Computed properties of Mo4S2TeSe5 (Pm)

This crystal was built from Mo2STe3 (Pmn21; itself made from MoTe2 by substitution) by replacing 83.3% of the Te by Se in an ordered pattern.

The geometry is from r2SCAN+rVV10 (our DFT code, 500 eV cutoff) under symmetry constraints. Single-point runs followed with the hybrid HSE06 (VASP). Values from rVV10 (our DFT code) follow a separate relaxation.

Computing times, on virtual CPUs of a shared AMD EPYC server
Method | k-points | One run
r2SCAN+rVV10 (our DFT code) | 7×4×2 | 2 min on 1 CPU
rVV10 (our DFT code) | 7×4×2 | 80 s on 1 CPU
SCAN+rVV10 (VASP) | 7×4×2 | not given
r2SCAN+rVV10+SOC (our DFT code) | 7×4×2 | 3.4 min on 2 CPUs
DD-r2SCANH (our DFT code) | 4×2×1 | 98 s on 1 CPU
HSE06 (VASP) | 5×3×2 | not given
One run is the wall time to compute the 12-atom cell from scratch, at fixed geometry with those k-points, plus any analysis of its bands, orbitals and charges, which differs between methods. One run of DD-r2SCANH (our DFT code) leaves out the run for its permittivity. Semilocal runs correct the energies, forces and stresses of HSE06 (VASP) for a coarse k-mesh, and a single run's time leaves them out.

Spin-orbit coupling is left out of the properties listed below, though the crystal holds Te. The formation energy's elemental references include the S8 molecule. The HSE06 k-mesh is coarse, which can put its gap about 0.05 eV off.

Property | r2SCAN+rVV10 | HSE06 | rVV10
Band gap (eV) | 0.86 | 1.26 | 0.68
Formation energy (eV/atom) | −0.764 | n/a | −0.623
Volume per atom (Å³) | 20.64 | n/a | 21.30
Bulk modulus (GPa) | 50 | n/a | 49
Harmonic-mean electron mass (m_e) | n/a | 0.714 | n/a
Harmonic-mean hole mass (m_e) | 1.01 | 0.93 | 1.05

In r2SCAN+rVV10 the gap is indirect; the valence edge is mainly Mo d and Se p; the conduction edge is mainly Mo d and Se p.

At 0 K, rVV10 finds no imaginary vibration at the zone centre. Its r2SCAN+rVV10 energy of mixing from Mo2STe3 and Mo2SSe3 in the Pmn21 structure is +8 meV/atom.

The crystal is monoclinic (Pm). Its primitive cell in extended XYZ format, in Å:
12
Lattice="3.2997 0 0 0 5.7093 -0.0285 0 -0.0759 13.1476" pbc="T T T"
S 0 2.347 4.908
S 1.65 3.304 11.326
Mo 0 0.473 3.408
Mo 1.65 5.182 9.816
Mo 1.65 3.243 3.39
Mo 0 2.371 9.827
Se 0 0.441 8.191
Se 1.65 5.191 5.014
Se 0 0.459 11.495
Se 1.65 3.288 8.136
Se 0 2.33 1.703
Te 1.65 5.172 1.5